Relaxed structures: SnSi4C5

One point defect at a time was put into SnSi4C5: Si vacancy (site 3 of 4); Sn interstitial. The perfect cell has 30 atoms. Its lattice was held, and the atoms relaxed.

A neutral Si vacancy (site 3 of 4) in SnSi4C5 (P3m1), 30-atom cell, spin-polarized, relaxed in PBE (GPAW):
{"group": "P31m", "cell": {"a": 5.54, "c": 13.153}, "sites": [["C", "1a", 0, 0, 0.1648], ["C", "1a", 0, 0, 0.7754], ["C", "2b", "1/3", "2/3", 0.1515], ["C", "2b", "1/3", "2/3", 0.7627], ["C", "3c", 0, 0.3349, 0.3421], ["C", "3c", 0, 0.594, 0.9511], ["C", "3c", 0, 0.6705, 0.5289], ["Si", "2b", "1/3", "2/3", 0.0087], ["Si", "3c", 0, 0.3337, 0.1962], ["Si", "3c", 0, 0.6579, 0.813], ["Si", "3c", 0, 0.669, 0.3875], ["Sn", "1a", 0, 0, 0.6053], ["Sn", "2b", "1/3", "2/3", 0.5982]]}

A neutral Sn interstitial in SnSi4C5 (P3m1), 30-atom cell, relaxed in PBE (GPAW):
31
Lattice="5.5401 0 0 2.7701 4.7979 0 0 0 13.1535" pbc="T T T"
Si 1.834 3.176 0.111
Si 4.626 4.769 0.247
Si 4.611 1.582 0.251
C 1.872 3.139 1.988
C 4.647 1.536 2.093
C 4.651 4.732 2.09
Si 0.971 1.551 2.628
Si 3.706 3.129 2.629
Si 6.505 4.715 2.626
C 1 1.542 4.485
C 3.711 3.104 4.486
C 6.533 4.677 4.472
Si 2.85 4.756 5.04
Si 2.864 1.441 5.066
Si 5.54 3.11 5.052
C 0.141 0 6.843
C 2.932 1.354 6.906
C 5.48 3.093 6.871
Sn 1.915 3.076 7.265
Sn 4.747 1.487 7.933
Sn 4.666 4.666 7.928
Si 2.344 3.214 9.566
C 5.198 1.672 10.048
C 4 4.099 9.965
C 6.773 4.167 10.542
Sn 3.025 1.223 10.704
Si 5.337 3.201 10.891
Si 5.578 0.216 10.998
C 0.047 0.031 12.823
C 2.78 1.546 12.818
C 5.46 3.159 12.771
